Relaxed structures: Pb2TeO5

One point defect at a time was put into Pb2TeO5: O vacancy (site 2 of 3); Te-on-Pb antisite. The perfect cell has 32 atoms. Its lattice was held, and the atoms relaxed.

Pb2TeO5 (C2/c), relaxed in PBEsol (VASP):
{"group": "C2/c", "cell": {"a": 13.008, "b": 5.757, "c": 7.557, "beta": 123.78}, "sites": [["O", "4e", 0, 0.1315, 0.25], ["O", "8f", 0.0546, 0.3004, 0.6298], ["O", "8f", 0.1681, 0.1075, 0.1302], ["Pb", "8f", 0.1588, 0.4906, 0.9999], ["Te", "4a", 0, 0, 0]]}

A neutral O vacancy (site 2 of 3) in Pb2TeO5 (C2/c), 32-atom cell, relaxed in PBEsol (VASP):
31
Lattice="6.504 -2.8784 -0.0183 2.32 2.8784 6.2751 -4.184 -5.7568 6.2934" pbc="T T T"
O 1.535 -0.453 0.789
O 5.398 -3.723 1.646
O 4.341 -1.156 2.345
O 2.738 -3.365 2.429
Pb -0.044 -2.979 3.161
Te 4.449 -2.904 3.171
Pb 2.368 -0.003 3.235
O 6.148 -2.315 3.908
O 4.535 -4.624 4.022
O 3.548 -2.08 4.815
O 1.938 -4.431 5.254
O 0.846 -2.009 5.475
O 2.215 0.926 5.588
Pb 6.642 -2.876 6.243
Te 8.7 -0.015 6.221
Pb 0.286 -5.589 6.324
Pb -2.071 -2.99 6.3
Te 2.385 -2.862 6.267
Pb 4.36 0.162 6.319
O 2.408 -6.672 7.041
O 3.884 -3.78 7.07
O 2.804 -1.322 7.314
O 1.191 -3.697 7.744
O 0.108 -1.176 8.524
O -1.448 -3.546 8.577
Pb 2.26 -5.87 9.259
Te 0.188 -2.889 9.398
Pb 4.673 -2.773 9.357
O 0.349 -4.626 10.198
O 1.876 -2.353 10.185
O -0.86 -2.101 10.869

A neutral Te-on-Pb antisite in Pb2TeO5 (C2/c), 32-atom cell, relaxed in PBEsol (VASP):
32
Lattice="6.504 -2.8784 -0.0183 2.32 2.8784 6.2751 -4.184 -5.7568 6.2934" pbc="T T T"
Te 0.017 -0.002 0.109
O 1.526 -1.013 0.778
O 5.525 -3.598 1.697
O 4.162 -1.195 2.212
O 2.817 -3.661 2.29
Pb 2.313 0.143 2.89
Pb -0.066 -2.86 2.99
Te 4.339 -2.834 3.145
O 4.806 -4.412 4.11
O 5.79 -1.892 4.129
O 3.118 -2.203 4.598
O 1.867 1.295 5.291
Te 0.552 -0.237 5.505
O 2.209 -4.774 5.608
O 0.472 -2.687 5.555
Pb 0.107 -5.679 6.227
Pb 4.53 -0.239 6.227
Pb 4.452 -5.612 6.333
Te 2.225 -2.964 6.268
O 2.242 -1.066 6.772
O 3.921 -3.281 7.08
O 2.838 -7.11 7.398
O 1.307 -3.62 7.942
O -1.399 -3.236 8.694
O 0.196 -1.062 8.799
Pb 2.339 -5.661 9.443
Pb 4.665 -2.914 9.373
Te 0.274 -2.836 9.526
O 1.998 -2.35 10.237
O 0.363 -4.613 10.264
O -0.673 -2.134 11.181
O 3.09 -4.923 11.859
